Relaxed structures: WMo2STe3Se2

Biaxial strain was applied to WMo2STe3Se2 in the (001) plane. Positive strain is tensile. Indices refer to the conventional cell of the ordered crystal (Cm). The atoms and the rest of the lattice relaxed, so that the only stress is the imposed one.

WMo2STe3Se2 (Cm), relaxed in LDA (GPAW):
{"group": "Cm", "cell": {"a": 17.208, "b": 3.334, "c": 7.019, "beta": 103.16}, "sites": [["Mo", "2a", 0.1119, 0, 0.9924], ["Mo", "2a", 0.4446, 0, 0.0064], ["S", "2a", 0.2411, 0, 0.2056], ["Se", "2a", 0.0308, 0.5, 0.7631], ["Se", "2a", 0.3687, 0.5, 0.7693], ["Te", "2a", 0.0845, 0.5, 0.2687], ["Te", "2a", 0.1974, 0, 0.7166], ["Te", "2a", 0.4111, 0.5, 0.278], ["W", "2a", 0.2761, 0.5, 0.9969]]}

WMo2STe3Se2 (Cm), relaxed in rev-vdW-DF2 (CP2K):
{"group": "Cm", "cell": {"a": 17.693, "b": 3.436, "c": 7.231, "beta": 101.89}, "sites": [["Mo", "2a", 0.1122, 0, 0.9915], ["Mo", "2a", 0.4446, 0, 0.0096], ["S", "2a", 0.2393, 0, 0.1973], ["Se", "2a", 0.0325, 0.5, 0.7679], ["Se", "2a", 0.3715, 0.5, 0.7762], ["Te", "2a", 0.0831, 0.5, 0.2652], ["Te", "2a", 0.2005, 0, 0.7188], ["Te", "2a", 0.4069, 0.5, 0.2756], ["W", "2a", 0.2758, 0.5, 0.995]]}

WMo2STe3Se2 (Cm), -3% biaxial strain in the (001) plane, relaxed in r2SCAN+rVV10 (our DFT code):
{"group": "Cm", "cell": {"a": 17.014, "b": 3.293, "c": 7.328, "beta": 101.69}, "sites": [["Mo", "2a", 0.0552, 0.5, 0.9922], ["Mo", "2a", 0.3883, 0.5, 0.0075], ["S", "2a", 0.2604, 0.5, 0.8012], ["Se", "2a", 0.1287, 0, 0.2246], ["Se", "2a", 0.4677, 0, 0.2305], ["Te", "2a", 0.0918, 0, 0.7277], ["Te", "2a", 0.301, 0.5, 0.2778], ["Te", "2a", 0.4169, 0, 0.7364], ["W", "2a", 0.2236, 0, 0.0051]]}

WMo2STe3Se2 (Cm), -3% biaxial strain in the (001) plane, relaxed in rVV10 (our DFT code):
{"group": "Cm", "cell": {"a": 17.275, "b": 3.347, "c": 7.317, "beta": 101.57}, "sites": [["Mo", "2a", 0.0553, 0.5, 0.9916], ["Mo", "2a", 0.3882, 0.5, 0.008], ["S", "2a", 0.2607, 0.5, 0.7983], ["Se", "2a", 0.1285, 0, 0.2284], ["Se", "2a", 0.4677, 0, 0.2347], ["Te", "2a", 0.0921, 0, 0.7221], ["Te", "2a", 0.3005, 0.5, 0.2832], ["Te", "2a", 0.417, 0, 0.732], ["W", "2a", 0.2236, 0, 0.0047]]}

WMo2STe3Se2 (Cm), -3% biaxial strain in the (001) plane, relaxed in BEEF-vdW (VASP):
{"group": "Cm", "cell": {"a": 17.134, "b": 3.321, "c": 7.631, "beta": 99.63}, "sites": [["Mo", "2a", 0.1118, 0, 0.9934], ["Mo", "2a", 0.4449, 0, 0.0089], ["S", "2a", 0.2366, 0, 0.19], ["Se", "2a", 0.0359, 0.5, 0.7785], ["Se", "2a", 0.3753, 0.5, 0.7835], ["Te", "2a", 0.0796, 0.5, 0.2555], ["Te", "2a", 0.2025, 0, 0.7309], ["Te", "2a", 0.4035, 0.5, 0.2624], ["W", "2a", 0.2763, 0.5, 0.9938]]}

WMo2STe3Se2 (Cm), -1.5% biaxial strain in the (001) plane, relaxed in r2SCAN+rVV10 (our DFT code):
{"group": "Cm", "cell": {"a": 17.277, "b": 3.344, "c": 7.269, "beta": 102.24}, "sites": [["Mo", "2a", 0.1118, 0, 0.9926], ["Mo", "2a", 0.4447, 0, 0.0076], ["S", "2a", 0.24, 0, 0.1986], ["Se", "2a", 0.032, 0.5, 0.7699], ["Se", "2a", 0.3706, 0.5, 0.7757], ["Te", "2a", 0.0834, 0.5, 0.2631], ["Te", "2a", 0.1987, 0, 0.7224], ["Te", "2a", 0.4089, 0.5, 0.272], ["W", "2a", 0.2763, 0.5, 0.9951]]}

WMo2STe3Se2 (Cm), -1.5% biaxial strain in the (001) plane, relaxed in rVV10 (our DFT code):
{"group": "Cm", "cell": {"a": 17.542, "b": 3.398, "c": 7.252, "beta": 102.17}, "sites": [["Mo", "2a", 0.0554, 0.5, 0.9919], ["Mo", "2a", 0.3881, 0.5, 0.008], ["S", "2a", 0.2602, 0.5, 0.7982], ["Se", "2a", 0.1294, 0, 0.2283], ["Se", "2a", 0.4681, 0, 0.2346], ["Te", "2a", 0.0913, 0, 0.7221], ["Te", "2a", 0.3009, 0.5, 0.2831], ["Te", "2a", 0.4166, 0, 0.7324], ["W", "2a", 0.2237, 0, 0.0043]]}

WMo2STe3Se2 (Cm), -1.5% biaxial strain in the (001) plane, relaxed in BEEF-vdW (VASP):
{"group": "Cm", "cell": {"a": 17.397, "b": 3.372, "c": 7.582, "beta": 100.6}, "sites": [["Mo", "2a", 0.0552, 0.5, 0.9913], ["Mo", "2a", 0.388, 0.5, 0.0065], ["S", "2a", 0.2622, 0.5, 0.8104], ["Se", "2a", 0.1262, 0, 0.2161], ["Se", "2a", 0.4652, 0, 0.221], ["Te", "2a", 0.0949, 0, 0.7379], ["Te", "2a", 0.2988, 0.5, 0.2688], ["Te", "2a", 0.4192, 0, 0.7451], ["W", "2a", 0.2238, 0, 0.006]]}

WMo2STe3Se2 (Cm), +1.5% biaxial strain in the (001) plane, relaxed in r2SCAN+rVV10 (our DFT code):
{"group": "Cm", "cell": {"a": 17.803, "b": 3.446, "c": 7.144, "beta": 103.21}, "sites": [["Mo", "2a", 0.0555, 0.5, 0.9931], ["Mo", "2a", 0.3878, 0.5, 0.0073], ["S", "2a", 0.2594, 0.5, 0.8012], ["Se", "2a", 0.1307, 0, 0.224], ["Se", "2a", 0.4683, 0, 0.2299], ["Te", "2a", 0.0901, 0, 0.7282], ["Te", "2a", 0.3016, 0.5, 0.2777], ["Te", "2a", 0.4164, 0, 0.7375], ["W", "2a", 0.2239, 0, 0.0041]]}

WMo2STe3Se2 (Cm), +1.5% biaxial strain in the (001) plane, relaxed in rVV10 (our DFT code):
{"group": "Cm", "cell": {"a": 18.076, "b": 3.502, "c": 7.12, "beta": 103.22}, "sites": [["Mo", "2a", 0.1123, 0, 0.9921], ["Mo", "2a", 0.4444, 0, 0.0071], ["S", "2a", 0.2405, 0, 0.2024], ["Se", "2a", 0.0316, 0.5, 0.7652], ["Se", "2a", 0.369, 0.5, 0.7716], ["Te", "2a", 0.0837, 0.5, 0.2672], ["Te", "2a", 0.1988, 0, 0.7167], ["Te", "2a", 0.41, 0.5, 0.278], ["W", "2a", 0.2761, 0.5, 0.9968]]}

WMo2STe3Se2 (Cm), +1.5% biaxial strain in the (001) plane, relaxed in BEEF-vdW (VASP):
{"group": "Cm", "cell": {"a": 17.924, "b": 3.475, "c": 7.476, "beta": 101.94}, "sites": [["Mo", "2a", 0.1123, 0, 0.9937], ["Mo", "2a", 0.4447, 0, 0.0081], ["S", "2a", 0.239, 0, 0.1892], ["Se", "2a", 0.0338, 0.5, 0.7797], ["Se", "2a", 0.3718, 0.5, 0.7847], ["Te", "2a", 0.0819, 0.5, 0.254], ["Te", "2a", 0.2, 0, 0.7315], ["Te", "2a", 0.4069, 0.5, 0.2615], ["W", "2a", 0.2759, 0.5, 0.9945]]}

WMo2STe3Se2 (Cm), +3% biaxial strain in the (001) plane, relaxed in r2SCAN+rVV10 (our DFT code):
{"group": "Cm", "cell": {"a": 18.066, "b": 3.497, "c": 7.08, "beta": 103.66}, "sites": [["Mo", "2a", 0.0556, 0.5, 0.9937], ["Mo", "2a", 0.3877, 0.5, 0.0072], ["S", "2a", 0.2592, 0.5, 0.8008], ["Se", "2a", 0.1314, 0, 0.2242], ["Se", "2a", 0.4683, 0, 0.2301], ["Te", "2a", 0.0896, 0, 0.7281], ["Te", "2a", 0.3016, 0.5, 0.2779], ["Te", "2a", 0.4163, 0, 0.7375], ["W", "2a", 0.224, 0, 0.0035]]}

WMo2STe3Se2 (Cm), +3% biaxial strain in the (001) plane, relaxed in rVV10 (our DFT code):
{"group": "Cm", "cell": {"a": 18.343, "b": 3.554, "c": 7.053, "beta": 103.71}, "sites": [["Mo", "2a", 0.0557, 0.5, 0.9936], ["Mo", "2a", 0.3875, 0.5, 0.0079], ["S", "2a", 0.2592, 0.5, 0.797], ["Se", "2a", 0.1317, 0, 0.2287], ["Se", "2a", 0.4685, 0, 0.2352], ["Te", "2a", 0.0894, 0, 0.7218], ["Te", "2a", 0.3013, 0.5, 0.2835], ["Te", "2a", 0.4162, 0, 0.7328], ["W", "2a", 0.224, 0, 0.0025]]}

WMo2STe3Se2 (Cm), +3% biaxial strain in the (001) plane, relaxed in BEEF-vdW (VASP):
{"group": "Cm", "cell": {"a": 18.189, "b": 3.526, "c": 7.417, "beta": 102.43}, "sites": [["Mo", "2a", 0.1125, 0, 0.9938], ["Mo", "2a", 0.4446, 0, 0.0077], ["S", "2a", 0.2393, 0, 0.1893], ["Se", "2a", 0.0337, 0.5, 0.7799], ["Se", "2a", 0.3711, 0.5, 0.7848], ["Te", "2a", 0.0821, 0.5, 0.2539], ["Te", "2a", 0.1998, 0, 0.7314], ["Te", "2a", 0.4075, 0.5, 0.2613], ["W", "2a", 0.2758, 0.5, 0.9949]]}

WMo2STe3Se2 (Cm), +3% biaxial strain in the (001) plane, relaxed in LDA (GPAW):
{"group": "Cm", "cell": {"a": 17.724, "b": 3.434, "c": 6.862, "beta": 104.06}, "sites": [["Mo", "2a", 0.0556, 0.5, 0.9948], ["Mo", "2a", 0.3878, 0.5, 0.0076], ["S", "2a", 0.2586, 0.5, 0.7931], ["Se", "2a", 0.1326, 0, 0.2317], ["Se", "2a", 0.4692, 0, 0.2379], ["Te", "2a", 0.0879, 0, 0.7208], ["Te", "2a", 0.3026, 0.5, 0.2847], ["Te", "2a", 0.4155, 0, 0.7305], ["W", "2a", 0.224, 0, 0.0018]]}

WMo2STe3Se2 (Cm), +3% biaxial strain in the (001) plane, relaxed in rev-vdW-DF2 (CP2K):
{"group": "Cm", "cell": {"a": 18.224, "b": 3.539, "c": 7.105, "beta": 103.09}, "sites": [["Mo", "2a", 0.1126, 0, 0.9916], ["Mo", "2a", 0.4444, 0, 0.0085], ["S", "2a", 0.2402, 0, 0.1986], ["Se", "2a", 0.032, 0.5, 0.7673], ["Se", "2a", 0.3695, 0.5, 0.7757], ["Te", "2a", 0.0837, 0.5, 0.2649], ["Te", "2a", 0.1998, 0, 0.7185], ["Te", "2a", 0.4085, 0.5, 0.2758], ["W", "2a", 0.2756, 0.5, 0.9962]]}

WMo2STe3Se2 (Cm), +3% biaxial strain in the (001) plane, other dimensions held, relaxed in r2SCAN+rVV10 (our DFT code):
{"group": "Cm", "cell": {"a": 18.067, "b": 3.497, "c": 7.219, "beta": 103.09}, "sites": [["Mo", "2a", 0.1123, 0, 0.9931], ["Mo", "2a", 0.4445, 0, 0.0073], ["S", "2a", 0.2401, 0, 0.1939], ["Se", "2a", 0.0325, 0.5, 0.7752], ["Se", "2a", 0.37, 0.5, 0.7809], ["Te", "2a", 0.083, 0.5, 0.2581], ["Te", "2a", 0.199, 0, 0.7267], ["Te", "2a", 0.4089, 0.5, 0.2666], ["W", "2a", 0.2759, 0.5, 0.9953]]}

WMo2STe3Se2 (Cm), +3% biaxial strain in the (001) plane, other dimensions held, relaxed in rVV10 (our DFT code):
{"group": "Cm", "cell": {"a": 18.343, "b": 3.554, "c": 7.197, "beta": 103.08}, "sites": [["Mo", "2a", 0.0555, 0.5, 0.9924], ["Mo", "2a", 0.3876, 0.5, 0.0075], ["S", "2a", 0.2601, 0.5, 0.8029], ["Se", "2a", 0.1302, 0, 0.2233], ["Se", "2a", 0.4676, 0, 0.2296], ["Te", "2a", 0.091, 0, 0.7273], ["Te", "2a", 0.3007, 0.5, 0.2791], ["Te", "2a", 0.4169, 0, 0.737], ["W", "2a", 0.2241, 0, 0.004]]}

WMo2STe3Se2 (Cm), +3% biaxial strain in the (001) plane, other dimensions held, relaxed in BEEF-vdW (VASP):
{"group": "Cm", "cell": {"a": 18.19, "b": 3.526, "c": 7.543, "beta": 101.74}, "sites": [["Mo", "2a", 0.0554, 0.5, 0.9918], ["Mo", "2a", 0.3875, 0.5, 0.006], ["S", "2a", 0.2616, 0.5, 0.8149], ["Se", "2a", 0.1276, 0, 0.2109], ["Se", "2a", 0.4652, 0, 0.2157], ["Te", "2a", 0.094, 0, 0.7435], ["Te", "2a", 0.2991, 0.5, 0.2642], ["Te", "2a", 0.419, 0, 0.7504], ["W", "2a", 0.2242, 0, 0.0056]]}
